Relaxed structures: BaFBr

In BaFBr, every Br atom was replaced by Cl or I. Each began in the structure of BaFBr, and the atoms and the lattice relaxed within its symmetry.

BaFI (P4/nmm), relaxed in PBE (VASP):
{"group": "P4/nmm", "origin": 2, "cell": {"a": 4.643, "c": 8.386}, "sites": [["Ba", "2c", 0.25, 0.25, 0.8334], ["F", "2a", 0.25, 0.75, 0], ["I", "2c", 0.25, 0.25, 0.3452]]}

BaFCl (P4/nmm), held on the lattice of BaFBr, relaxed in PBE (VASP):
{"group": "P4/nmm", "origin": 2, "cell": {"a": 4.538, "c": 7.591}, "sites": [["Ba", "2c", 0.25, 0.25, 0.8015], ["Cl", "2c", 0.25, 0.25, 0.3491], ["F", "2a", 0.25, 0.75, 0]]}

BaFCl (P4/nmm), held on the lattice of BaFBr, relaxed in r2SCAN (VASP):
{"group": "P4/nmm", "origin": 2, "cell": {"a": 4.523, "c": 7.458}, "sites": [["Ba", "2c", 0.25, 0.25, 0.8016], ["Cl", "2c", 0.25, 0.25, 0.3472], ["F", "2a", 0.25, 0.75, 0]]}
